Relaxed structures: GeSiO4

In GeSiO4, every Ge atom was replaced by C, Sn or Hf. Each began in the structure of GeSiO4, and the atoms and the lattice relaxed within its symmetry.

CSiO4 (P-6m2), unstable to distortion according to a learned potential, relaxed in r2SCAN:
{"group": "P-6m2", "cell": {"a": 4.825, "c": 7.887}, "sites": [["C", "2h", "1/3", "2/3", 0.3268], ["O", "1a", 0, 0, 0], ["O", "1d", "1/3", "2/3", 0.5], ["O", "6n", 0.1799, 0.3598, 0.2691], ["Si", "2g", 0, 0, 0.2028]]}

CSiO4 (P-6m2), unstable to distortion according to a learned potential, relaxed in PBEsol:
{"group": "P-6m2", "cell": {"a": 4.839, "c": 7.912}, "sites": [["C", "2h", "1/3", "2/3", 0.3272], ["O", "1a", 0, 0, 0], ["O", "1d", "1/3", "2/3", 0.5], ["O", "6n", 0.18, 0.3601, 0.2694], ["Si", "2g", 0, 0, 0.203]]}

SnSiO4 (P-6m2), held on the lattice of GeSiO4, relaxed in r2SCAN:
{"group": "P-6m2", "cell": {"a": 5.415, "c": 8.838}, "sites": [["O", "1a", 0, 0, 0], ["O", "1d", "1/3", "2/3", 0.5], ["O", "6n", 0.1532, 0.3065, 0.2288], ["Si", "2g", 0, 0, 0.1722], ["Sn", "2h", "1/3", "2/3", 0.2969]]}

SnSiO4 (P-6m2), held on the lattice of GeSiO4, relaxed in PBEsol:
{"group": "P-6m2", "cell": {"a": 5.435, "c": 8.873}, "sites": [["O", "1a", 0, 0, 0], ["O", "1d", "1/3", "2/3", 0.5], ["O", "6n", 0.1535, 0.3069, 0.229], ["Si", "2g", 0, 0, 0.1724], ["Sn", "2h", "1/3", "2/3", 0.2972]]}
